Relaxed structures: InGa5PAs5

Biaxial strain was applied to InGa5PAs5 in the (010) plane. Positive strain is tensile. Indices refer to the conventional cell of the ordered crystal (Cm). The atoms and the rest of the lattice relaxed, so that the only stress is the imposed one.

InGa5PAs5 (Cm), relaxed in PBE+D3(BJ) (SIESTA):
{"group": "Cm", "cell": {"a": 15.084, "b": 4.046, "c": 9.684, "beta": 105.85}, "sites": [["As", "2a", 0.0963, 0.5, 0.0698], ["As", "2a", 0.1465, 0.5, 0.6871], ["As", "2a", 0.2649, 0, 0.3865], ["As", "2a", 0.3209, 0, 0.008], ["As", "2a", 0.4875, 0.5, 0.3499], ["Ga", "2a", 0.0506, 0, 0.6167], ["Ga", "2a", 0.1094, 0, 0.2212], ["Ga", "2a", 0.2219, 0.5, 0.9481], ["Ga", "2a", 0.3918, 0, 0.2709], ["Ga", "2a", 0.4464, 0, 0.8847], ["In", "2a", 0.2796, 0.5, 0.5594], ["P", "2a", 0.436, 0.5, 0.7455]]}

InGa5PAs5 (Cm), -1.5% biaxial strain in the (010) plane, relaxed in PBE (VASP):
{"group": "Cm", "cell": {"a": 14.947, "b": 4.109, "c": 9.6, "beta": 105.82}, "sites": [["As", "2a", 0.0971, 0.5, 0.0721], ["As", "2a", 0.145, 0.5, 0.6852], ["As", "2a", 0.2656, 0, 0.3887], ["As", "2a", 0.3196, 0, 0.0063], ["As", "2a", 0.4864, 0.5, 0.3484], ["Ga", "2a", 0.0506, 0, 0.6167], ["Ga", "2a", 0.1099, 0, 0.221], ["Ga", "2a", 0.222, 0.5, 0.9471], ["Ga", "2a", 0.3921, 0, 0.2703], ["Ga", "2a", 0.4469, 0, 0.8849], ["In", "2a", 0.2801, 0.5, 0.5591], ["P", "2a", 0.4368, 0.5, 0.7482]]}

InGa5PAs5 (Cm), -1.5% biaxial strain in the (010) plane, relaxed in PBE+D3(BJ) (SIESTA):
{"group": "Cm", "cell": {"a": 14.859, "b": 4.086, "c": 9.537, "beta": 105.88}, "sites": [["As", "2a", 0.0971, 0.5, 0.0725], ["As", "2a", 0.1449, 0.5, 0.6848], ["As", "2a", 0.266, 0, 0.3892], ["As", "2a", 0.3192, 0, 0.0056], ["As", "2a", 0.4861, 0.5, 0.348], ["Ga", "2a", 0.0507, 0, 0.6161], ["Ga", "2a", 0.1099, 0, 0.2214], ["Ga", "2a", 0.2217, 0.5, 0.9473], ["Ga", "2a", 0.3921, 0, 0.2697], ["Ga", "2a", 0.4468, 0, 0.885], ["In", "2a", 0.2804, 0.5, 0.5597], ["P", "2a", 0.4372, 0.5, 0.7487]]}

InGa5PAs5 (Cm), +1.5% biaxial strain in the (010) plane, relaxed in PBE (VASP):
{"group": "Cm", "cell": {"a": 15.402, "b": 4.042, "c": 9.892, "beta": 105.82}, "sites": [["As", "2a", 0.0958, 0.5, 0.0678], ["As", "2a", 0.1476, 0.5, 0.6886], ["As", "2a", 0.2639, 0, 0.3846], ["As", "2a", 0.322, 0, 0.01], ["As", "2a", 0.4884, 0.5, 0.3512], ["Ga", "2a", 0.0507, 0, 0.6178], ["Ga", "2a", 0.1092, 0, 0.2208], ["Ga", "2a", 0.222, 0.5, 0.9481], ["Ga", "2a", 0.3915, 0, 0.2719], ["Ga", "2a", 0.4463, 0, 0.8846], ["In", "2a", 0.2793, 0.5, 0.5592], ["P", "2a", 0.4353, 0.5, 0.7434]]}

InGa5PAs5 (Cm), +1.5% biaxial strain in the (010) plane, relaxed in PBE+D3(BJ) (SIESTA):
{"group": "Cm", "cell": {"a": 15.312, "b": 4.012, "c": 9.827, "beta": 105.88}, "sites": [["As", "2a", 0.0957, 0.5, 0.0676], ["As", "2a", 0.1477, 0.5, 0.6887], ["As", "2a", 0.2641, 0, 0.3844], ["As", "2a", 0.3221, 0, 0.0098], ["As", "2a", 0.4886, 0.5, 0.3513], ["Ga", "2a", 0.0507, 0, 0.6175], ["Ga", "2a", 0.1091, 0, 0.221], ["Ga", "2a", 0.2218, 0.5, 0.9485], ["Ga", "2a", 0.3916, 0, 0.2717], ["Ga", "2a", 0.4461, 0, 0.8848], ["In", "2a", 0.2792, 0.5, 0.5594], ["P", "2a", 0.4353, 0.5, 0.7433]]}

InGa5PAs5 (Cm), +3% biaxial strain in the (010) plane, relaxed in PBE (VASP):
{"group": "Cm", "cell": {"a": 15.63, "b": 4.017, "c": 10.038, "beta": 105.82}, "sites": [["As", "2a", 0.0954, 0.5, 0.0663], ["As", "2a", 0.1485, 0.5, 0.6897], ["As", "2a", 0.2634, 0, 0.3832], ["As", "2a", 0.3227, 0, 0.0113], ["As", "2a", 0.489, 0.5, 0.3521], ["Ga", "2a", 0.0508, 0, 0.6184], ["Ga", "2a", 0.109, 0, 0.2207], ["Ga", "2a", 0.222, 0.5, 0.9483], ["Ga", "2a", 0.3913, 0, 0.2724], ["Ga", "2a", 0.4462, 0, 0.8846], ["In", "2a", 0.2791, 0.5, 0.5592], ["P", "2a", 0.4347, 0.5, 0.7418]]}

InGa5PAs5 (Cm), +3% biaxial strain in the (010) plane, relaxed in PBE+D3(BJ) (SIESTA):
{"group": "Cm", "cell": {"a": 15.538, "b": 3.986, "c": 9.972, "beta": 105.88}, "sites": [["As", "2a", 0.0954, 0.5, 0.0662], ["As", "2a", 0.1486, 0.5, 0.6898], ["As", "2a", 0.2636, 0, 0.383], ["As", "2a", 0.3229, 0, 0.011], ["As", "2a", 0.4893, 0.5, 0.3522], ["Ga", "2a", 0.0505, 0, 0.6175], ["Ga", "2a", 0.109, 0, 0.2213], ["Ga", "2a", 0.2218, 0.5, 0.9486], ["Ga", "2a", 0.3912, 0, 0.272], ["Ga", "2a", 0.4461, 0, 0.8849], ["In", "2a", 0.279, 0.5, 0.5598], ["P", "2a", 0.4348, 0.5, 0.7416]]}

InGa5PAs5 (Cm), +3% biaxial strain in the (010) plane, other dimensions held, relaxed in PBE (VASP):
{"group": "Cm", "cell": {"a": 15.63, "b": 4.072, "c": 10.038, "beta": 105.82}, "sites": [["As", "2a", 0.0958, 0.5, 0.0673], ["As", "2a", 0.148, 0.5, 0.6888], ["As", "2a", 0.2637, 0, 0.3846], ["As", "2a", 0.3221, 0, 0.0106], ["As", "2a", 0.4884, 0.5, 0.3513], ["Ga", "2a", 0.0508, 0, 0.6183], ["Ga", "2a", 0.1092, 0, 0.2207], ["Ga", "2a", 0.222, 0.5, 0.9479], ["Ga", "2a", 0.3914, 0, 0.2722], ["Ga", "2a", 0.4463, 0, 0.8847], ["In", "2a", 0.2794, 0.5, 0.5589], ["P", "2a", 0.435, 0.5, 0.7428]]}

InGa5PAs5 (Cm), +3% biaxial strain in the (010) plane, other dimensions held, relaxed in PBE+D3(BJ) (SIESTA):
{"group": "Cm", "cell": {"a": 15.538, "b": 4.047, "c": 9.972, "beta": 105.88}, "sites": [["As", "2a", 0.0957, 0.5, 0.0673], ["As", "2a", 0.148, 0.5, 0.6888], ["As", "2a", 0.2639, 0, 0.3845], ["As", "2a", 0.3222, 0, 0.0103], ["As", "2a", 0.4886, 0.5, 0.3514], ["Ga", "2a", 0.0507, 0, 0.6176], ["Ga", "2a", 0.1091, 0, 0.2211], ["Ga", "2a", 0.2218, 0.5, 0.9482], ["Ga", "2a", 0.3913, 0, 0.2718], ["Ga", "2a", 0.4462, 0, 0.8849], ["In", "2a", 0.2793, 0.5, 0.5594], ["P", "2a", 0.4351, 0.5, 0.7428]]}
